Relaxed structures: LiCaP

Biaxial strain was applied to LiCaP in the (0001) plane. Positive strain is tensile. Indices refer to the conventional cell of the ordered crystal (P-62m). The atoms and the rest of the lattice relaxed, so that the only stress is the imposed one.

LiCaP (P-62m), relaxed in AM05 (Quantum ESPRESSO):
{"group": "P-62m", "cell": {"a": 6.924, "c": 4.115}, "sites": [["Ca", "3g", 0, 0.5783, 0.5], ["Li", "3f", 0, 0.236, 0], ["P", "1b", 0, 0, 0.5], ["P", "2c", "1/3", "2/3", 0]]}

LiCaP (P-62m), -1% biaxial strain in the (0001) plane, relaxed in PBEsol (VASP):
{"group": "P-62m", "cell": {"a": 6.84, "c": 4.127}, "sites": [["Ca", "3g", 0, 0.5769, 0.5], ["Li", "3f", 0, 0.2364, 0], ["P", "1b", 0, 0, 0.5], ["P", "2c", "1/3", "2/3", 0]]}

LiCaP (P-62m), -1% biaxial strain in the (0001) plane, relaxed in AM05 (Quantum ESPRESSO):
{"group": "P-62m", "cell": {"a": 6.855, "c": 4.133}, "sites": [["Ca", "3g", 0, 0.5769, 0.5], ["Li", "3f", 0, 0.2363, 0], ["P", "1b", 0, 0, 0.5], ["P", "2c", "1/3", "2/3", 0]]}

LiCaP (P-62m), +1% biaxial strain in the (0001) plane, relaxed in PBEsol (VASP):
{"group": "P-62m", "cell": {"a": 6.978, "c": 4.09}, "sites": [["Ca", "3g", 0, 0.5795, 0.5], ["Li", "3f", 0, 0.2357, 0], ["P", "1b", 0, 0, 0.5], ["P", "2c", "1/3", "2/3", 0]]}

LiCaP (P-62m), +1% biaxial strain in the (0001) plane, relaxed in AM05 (Quantum ESPRESSO):
{"group": "P-62m", "cell": {"a": 6.993, "c": 4.097}, "sites": [["Ca", "3g", 0, 0.5794, 0.5], ["Li", "3f", 0, 0.2356, 0], ["P", "1b", 0, 0, 0.5], ["P", "2c", "1/3", "2/3", 0]]}

LiCaP (P-62m), +2% biaxial strain in the (0001) plane, relaxed in PBEsol (VASP):
{"group": "P-62m", "cell": {"a": 7.047, "c": 4.073}, "sites": [["Ca", "3g", 0, 0.5804, 0.5], ["Li", "3f", 0, 0.2352, 0], ["P", "1b", 0, 0, 0.5], ["P", "2c", "1/3", "2/3", 0]]}

LiCaP (P-62m), +2% biaxial strain in the (0001) plane, relaxed in AM05 (Quantum ESPRESSO):
{"group": "P-62m", "cell": {"a": 7.063, "c": 4.08}, "sites": [["Ca", "3g", 0, 0.5802, 0.5], ["Li", "3f", 0, 0.2349, 0], ["P", "1b", 0, 0, 0.5], ["P", "2c", "1/3", "2/3", 0]]}

LiCaP (P-62m), +2% biaxial strain in the (0001) plane, other dimensions held, relaxed in PBEsol (VASP):
{"group": "P-62m", "cell": {"a": 7.047, "c": 4.108}, "sites": [["Ca", "3g", 0, 0.5802, 0.5], ["Li", "3f", 0, 0.2355, 0], ["P", "1b", 0, 0, 0.5], ["P", "2c", "1/3", "2/3", 0]]}

LiCaP (P-62m), +2% biaxial strain in the (0001) plane, other dimensions held, relaxed in AM05 (Quantum ESPRESSO):
{"group": "P-62m", "cell": {"a": 7.063, "c": 4.115}, "sites": [["Ca", "3g", 0, 0.5801, 0.5], ["Li", "3f", 0, 0.2353, 0], ["P", "1b", 0, 0, 0.5], ["P", "2c", "1/3", "2/3", 0]]}
